Relaxed structures: Sb2O5

In Sb2O5, one O atom in 30 (site 3 of 3) was replaced by N or F. All runs used one cell of 42 atoms, in which the atoms and the lattice relaxed.

Sb2O5 (Cmcm), relaxed in PBE+D3(BJ) (Quantum ESPRESSO):
{"group": "Cmcm", "cell": {"a": 3.991, "b": 10.164, "c": 9.733}, "sites": [["O", "4c", 0, 0.2883, 0.75], ["O", "8f", 0, 0.1833, 0.0366], ["O", "8f", 0, 0.4495, 0.1211], ["Sb", "8f", 0, 0.3651, 0.565]]}

N substituting for O (site 3 of 3) in Sb2O5 (Cmcm), 1 in 30, spin-polarized, relaxed in PBE+D3(BJ) (Quantum ESPRESSO):
42
Lattice="6.0046 5.0806 0.0007 -6.0046 5.0806 0.0007 0 0.0013 9.7485" pbc="T T T"
O -0.006 1.848 0.354
O -1.996 6.929 0.355
O 2.002 6.931 0.353
Sb -4.003 6.441 0.626
Sb 0.005 6.443 0.635
Sb 3.998 6.443 0.635
O -4.003 4.558 1.178
O -0.037 4.559 1.188
O 4.04 4.559 1.188
O -2.036 2.146 2.432
O 2.002 2.151 2.411
O 0.035 7.226 2.433
O -4.003 4.584 3.694
O 0.145 4.568 3.705
O 3.858 4.568 3.705
Sb -4.003 6.476 4.225
Sb 0.004 6.459 4.241
Sb 3.999 6.459 4.241
O -0.024 1.872 4.469
O -1.978 6.953 4.47
O 2.002 6.946 4.571
O -2.005 3.245 5.209
O 0.004 8.326 5.21
N 2.002 3.238 5.289
Sb -4.003 3.733 5.511
Sb -0.025 3.719 5.525
Sb 4.028 3.719 5.525
O -4.003 5.617 6.046
O -0.124 5.608 6.05
O 4.127 5.608 6.05
O -0.018 2.92 7.326
O -1.983 8.001 7.327
O 2.002 8.019 7.307
O -4.003 5.584 8.566
O 0.032 5.579 8.574
O 3.971 5.579 8.574
Sb -4.003 3.698 9.117
Sb -0.004 3.697 9.128
Sb 4.007 3.698 9.128
O -2.007 3.207 9.39
O 2.002 3.212 9.399
O 0.005 8.288 9.391

F substituting for O (site 3 of 3) in Sb2O5 (Cmcm), 1 in 30, relaxed in PBE+D3(BJ) (Quantum ESPRESSO):
42
Lattice="6.0032 5.1579 0.0064 -6.0032 5.1579 0.0064 0 0.0123 9.7793" pbc="T T T"
O -0.004 1.885 0.316
O -1.997 7.043 0.322
O 2.001 7.055 0.405
Sb -4.002 6.531 0.551
Sb 0 6.534 0.619
Sb 4.002 6.534 0.619
O -0.045 4.646 1.194
O 4.047 4.646 1.194
O -4.002 4.658 1.159
O -1.95 2.137 2.439
O 2.001 2.108 2.374
O -0.051 7.295 2.446
O -4.002 4.53 3.683
O 0.188 4.639 3.771
O 3.814 4.639 3.771
Sb -4.002 6.421 4.145
Sb -0.012 6.545 4.252
Sb 4.014 6.545 4.252
O 0.113 2.01 4.533
O -2.114 7.167 4.54
O 2.001 7.002 4.625
O -2.016 3.263 5.204
O 0.014 8.421 5.211
Sb -4.002 3.74 5.544
Sb -0.107 3.821 5.57
Sb 4.109 3.821 5.57
F 2.001 3.607 5.651
O -4.002 5.661 6.009
O -0.293 5.718 6.061
O 4.295 5.718 6.061
O -0.063 3.022 7.347
O 2.001 8.139 7.352
O -1.938 8.18 7.354
O -4.002 5.635 8.546
O 0.063 5.66 8.598
O 3.939 5.66 8.598
Sb -4.002 3.758 9.16
Sb -0.007 3.778 9.17
Sb 4.01 3.778 9.17
O -2.01 3.258 9.425
O 2.001 3.266 9.394
O 0.009 8.416 9.431
